Cubic MgLaAgIn from first principles

The starting structure is a calculated one from the Alexandria database (agm001352671).

How was it computed?
Structure relaxed by r2SCAN in our DFT code. Also run on that structure: the hybrid HSE06 (our DFT code). Relaxed separately: PBEsol (our DFT code) and the machine-learned potential PET-MAD-S 1.6.

Computing times, on virtual CPUs of a shared AMD EPYC server
Method | k-points | One run
r2SCAN (our DFT code) | 9×9×9 | 24 s on 1 CPU
r2SCAN (GPAW) | 9×9×9 | not given
PBEsol (our DFT code) | 9×9×9 | 20 s on 1 CPU
OFR2 (VASP) | 9×9×9 | not given
r2SCAN+SOC (our DFT code) | 9×9×9 | 31 s on 1 CPU
HSE06 (our DFT code) | 9×9×9 | 70 s on 8 CPUs
HSE03+SOC (our DFT code) | 9×9×9 | 1.8 min on 16 CPUs
PET-MAD-S 1.6 | n/a | under 1 s on 1 CPU
One run is the wall time to compute the 4-atom cell from scratch, at fixed geometry with those k-points, plus any analysis of its bands, orbitals and charges, which differs between methods.

The Fermi velocity is from interpolated bands, which at times puts it 10 to 20% too low. HSE06 tends to make a metal's bands too wide and its moments too large, so a GGA is often nearer to measurement. The density of states is a broadened average over interpolated bands, and can be 20% or more from the value at the Fermi level itself.

Where are the atoms?
The crystal is cubic, F-43m (No. 216), with a = 7.364 Å. Its sites are Mg 4b (0, 0, 1/2); Ag 4c (1/4, 1/4, 1/4); In 4d (1/4, 1/4, 3/4); La 4a (0, 0, 0).

What does the calculation predict?
Property | Method and value
Formation energy (eV/atom) | r2SCAN gives −0.410, PBEsol gives −0.371, PET-MAD-S 1.6 gives −0.404
Volume per atom (Å³) | r2SCAN gives 24.95, PBEsol gives 24.04, PET-MAD-S 1.6 gives 24.89
Bulk modulus (GPa) | PBEsol gives 60, PET-MAD-S 1.6 gives 54
Density of states at E_F (states/eV per atom) | r2SCAN gives 0.41, HSE06 gives 0.36, PBEsol gives 0.44
Shear modulus (GPa) | PBEsol gives 21, PET-MAD-S 1.6 gives 7
Debye temperature from elasticity (K) | PBEsol gives 204, PET-MAD-S 1.6 gives 121
Highest phonon at Γ (cm⁻¹) | PBEsol gives 178, PET-MAD-S 1.6 gives 169
Mean Fermi velocity (10⁵ m/s) | r2SCAN gives 6.7, HSE06 gives 7.5, PBEsol gives 6.4

It has no band gap in r2SCAN. It has none in HSE06 or HSE03+SOC either.

What is known of its stability?
At 0 K, PBEsol finds no imaginary vibration at the zone centre.